HfNbO4 (Pc)

This crystal was built from HfZrO4 (Pc; itself made from HfO2 by substitution) by replacing Zr by Nb.

Method
The geometry is from PBEsol (VASP, 520 eV cutoff) under symmetry constraints. Values from the machine-learned potential MACE-MPA-0 follow a separate relaxation.

Computing times, on virtual CPUs of a shared server
Method | k-points | One run
PBEsol (VASP) | 7×6×7 | 4.9 min on 2 CPUs
r2SCAN (VASP) | 7×6×7 | 4.5 min on 8 CPUs
MACE-MPA-0 | n/a | under 1 s on 1 CPU
One run is the wall time to compute the 12-atom cell from scratch, at fixed geometry with those k-points, plus any analysis of its bands, orbitals and charges, which differs between methods.

The density of states is a broadened average over interpolated bands, and can be 20% or more from the value at the Fermi level itself.

Structure
Monoclinic, Pc (No. 7), with a = 4.960 Å, b = 5.145 Å, c = 5.000 Å, β = 90.7°
O 2a (0.072, 0.384, 0.399), 2a (0.453, 0.011, 0.488), 2a (0.548, 0.506, 0.476), 2a (0.934, 0.117, 0.882)
Nb 2a (0.265, 0.706, 0.243)
Hf 2a (0.728, 0.211, 0.238)

Properties
Formation energy (eV/atom): PBEsol gives −3.092, MACE-MPA-0 gives −3.095
Volume per atom (Å³): PBEsol gives 10.63, MACE-MPA-0 gives 11.05
Bulk modulus (GPa): MACE-MPA-0 gives 218
Density of states within 0.4 eV of E_F (states/eV per atom): PBEsol gives 0.40

It has no band gap in PBEsol, and the states at the Fermi level are mainly Nb d.

Stability
At 0 K, MACE-MPA-0 finds no imaginary vibration at the zone centre.